Orthorhombic LaCrGe2 from first principles

LaCrGe2 was built from YCrGe2 (Cmcm; itself made from NdFeGe2 by substitution) by replacing Y by La.

Method
GPAW relaxed the cell in PBEsol, with GPAW's PBE PAW data sets, plane waves to 550 eV, Gaussian smearing of 0.1 eV. A copy was also relaxed with the machine-learned potential PET-OMat-S.

Computing times, on virtual CPUs of a shared server
Method | k-points | One run
PBEsol (GPAW) | 8×8×8 | 14 min on 8 CPUs
PET-OMat-S | n/a | under 1 s on 1 CPU
One run is the wall time to compute the 8-atom cell from scratch, at fixed geometry with those k-points, plus any analysis of its bands, orbitals and charges, which differs between methods.

The density of states is a broadened average over interpolated bands, and can be 20% or more from the value at the Fermi level itself. Bulk LaCrGe2 was computed with parallel spins. At its relaxed geometry under PBEsol, one antiparallel start ends about 130 meV per magnetic atom higher, and no other order was tried.

Properties
Property | PBEsol | PET-OMat-S
Formation energy (eV/atom) | n/a | −0.418
Spin moment per atom (μB) | 0.84 | n/a
Volume per atom (Å³) | 20.73 | 21.70
Bulk modulus (GPa) | n/a | 77
Density of states at E_F (states/eV per atom) | 0.63 | n/a

It has no band gap in PBEsol.

Stability
At 0 K, PET-OMat-S finds a vibration that is very soft or unstable.

Structure
{"space_group": "Cmcm (No. 63)", "abc_angstrom": [4.432, 17.001, 4.401], "angles": [90, 90, 90], "sites": [["Cr", "4c", 0, 0.6838, 0.25], ["Ge", "4c", 0, 0.5398, 0.25], ["Ge", "4c", 0, 0.2493, 0.25], ["La", "4c", 0, 0.1065, 0.75]]}